Relaxed structures: AgInS2

In AgInS2, one Ag atom in 8 was replaced by Al, V or Ga. All runs used one cell of 32 atoms, in which the atoms and the lattice relaxed.

Al substituting for Ag in AgInS2 (I-42d), 1 in 8, relaxed in r2SCAN:
{"group": "I-4", "cell": {"a": 8.373, "c": 22.559}, "sites": [["Ag", "2a", 0, 0, 0], ["Ag", "2b", 0, 0, 0.5], ["Ag", "2c", 0, 0.5, 0.25], ["Ag", "8g", 0.2483, 0.2491, 0.8729], ["Al", "2d", 0, 0.5, 0.75], ["In", "4e", 0, 0, 0.2535], ["In", "4f", 0, 0.5, 0.007], ["In", "8g", 0.2342, 0.7543, 0.8768], ["S", "8g", 0.0032, 0.2599, 0.9416], ["S", "8g", 0.0075, 0.2443, 0.1871], ["S", "8g", 0.0085, 0.2808, 0.6907], ["S", "8g", 0.0096, 0.7518, 0.4331]]}

Al substituting for Ag in AgInS2 (I-42d), 1 in 8, relaxed in PBEsol:
{"group": "I-4", "cell": {"a": 8.236, "c": 22.647}, "sites": [["Ag", "2a", 0, 0, 0], ["Ag", "2b", 0, 0, 0.5], ["Ag", "2c", 0, 0.5, 0.25], ["Ag", "8g", 0.2465, 0.2506, 0.8727], ["Al", "2d", 0, 0.5, 0.75], ["In", "4e", 0, 0, 0.2507], ["In", "4f", 0, 0.5, 0.0064], ["In", "8g", 0.237, 0.7544, 0.8773], ["S", "8g", 0.0035, 0.7553, 0.4336], ["S", "8g", 0.0039, 0.2499, 0.1867], ["S", "8g", 0.0053, 0.2763, 0.6906], ["S", "8g", 0.006, 0.2563, 0.9411]]}

V substituting for Ag in AgInS2 (I-42d), 1 in 8, spin-polarized, relaxed in r2SCAN:
{"group": "I-4", "cell": {"a": 8.362, "c": 22.53}, "sites": [["Ag", "2a", 0, 0, 0], ["Ag", "2b", 0, 0, 0.5], ["Ag", "2c", 0, 0.5, 0.25], ["Ag", "8g", 0.2427, 0.7469, 0.627], ["In", "4e", 0, 0, 0.2485], ["In", "4f", 0, 0.5, 0.0025], ["In", "8g", 0.2476, 0.7512, 0.8755], ["S", "8g", 0.0036, 0.7475, 0.4355], ["S", "8g", 0.004, 0.7423, 0.9383], ["S", "8g", 0.0043, 0.2453, 0.1869], ["S", "8g", 0.01, 0.2562, 0.6925], ["V", "2d", 0, 0.5, 0.75]]}

V substituting for Ag in AgInS2 (I-42d), 1 in 8, spin-polarized, relaxed in PBEsol:
{"group": "I-4", "cell": {"a": 8.219, "c": 22.605}, "sites": [["Ag", "2a", 0, 0, 0], ["Ag", "2b", 0, 0, 0.5], ["Ag", "2c", 0, 0.5, 0.25], ["Ag", "8g", 0.2431, 0.746, 0.6276], ["In", "4e", 0, 0, 0.249], ["In", "4f", 0, 0.5, 0.003], ["In", "8g", 0.2467, 0.7514, 0.876], ["S", "8g", 0.0008, 0.2542, 0.9386], ["S", "8g", 0.001, 0.2482, 0.4352], ["S", "8g", 0.0015, 0.2489, 0.187], ["S", "8g", 0.006, 0.264, 0.6925], ["V", "2d", 0, 0.5, 0.75]]}

Ga substituting for Ag in AgInS2 (I-42d), 1 in 8, relaxed in r2SCAN:
{"group": "I-4", "cell": {"a": 8.435, "c": 22.55}, "sites": [["Ag", "2a", 0, 0, 0], ["Ag", "2b", 0, 0, 0.5], ["Ag", "2c", 0, 0.5, 0.25], ["Ag", "8g", 0.2464, 0.7499, 0.1251], ["Ga", "2d", 0, 0.5, 0.75], ["In", "4e", 0, 0, 0.2506], ["In", "4f", 0, 0.5, 0.5031], ["In", "8g", 0.2443, 0.7443, 0.3773], ["S", "8g", 0.0028, 0.7402, 0.4398], ["S", "8g", 0.0068, 0.2435, 0.1882], ["S", "8g", 0.0074, 0.7462, 0.9365], ["S", "8g", 0.0085, 0.2314, 0.682]]}

Ga substituting for Ag in AgInS2 (I-42d), 1 in 8, relaxed in PBEsol:
{"group": "I-4", "cell": {"a": 8.28, "c": 22.655}, "sites": [["Ag", "2a", 0, 0, 0], ["Ag", "2b", 0, 0, 0.5], ["Ag", "2c", 0, 0.5, 0.25], ["Ag", "8g", 0.2485, 0.2491, 0.8741], ["Ga", "2d", 0, 0.5, 0.75], ["In", "4e", 0, 0, 0.2499], ["In", "4f", 0, 0.5, 0.5026], ["In", "8g", 0.2436, 0.256, 0.1223], ["S", "8g", 0.0025, 0.2479, 0.1878], ["S", "8g", 0.0027, 0.2554, 0.4394], ["S", "8g", 0.0034, 0.7498, 0.9367], ["S", "8g", 0.0069, 0.2377, 0.6834]]}

Ga substituting for Ag in AgInS2 (I-42d), 1 in 8, relaxed in r2SCAN+rVV10:
{"group": "I-4", "cell": {"a": 8.396, "c": 22.395}, "sites": [["Ag", "2a", 0, 0, 0], ["Ag", "2b", 0, 0, 0.5], ["Ag", "2c", 0, 0.5, 0.25], ["Ag", "8g", 0.2467, 0.75, 0.1254], ["Ga", "2d", 0, 0.5, 0.75], ["In", "4e", 0, 0, 0.2505], ["In", "4f", 0, 0.5, 0.5034], ["In", "8g", 0.2439, 0.7439, 0.3774], ["S", "8g", 0.0015, 0.7408, 0.4399], ["S", "8g", 0.0061, 0.2444, 0.1882], ["S", "8g", 0.0066, 0.7472, 0.9364], ["S", "8g", 0.0083, 0.2325, 0.6821]]}
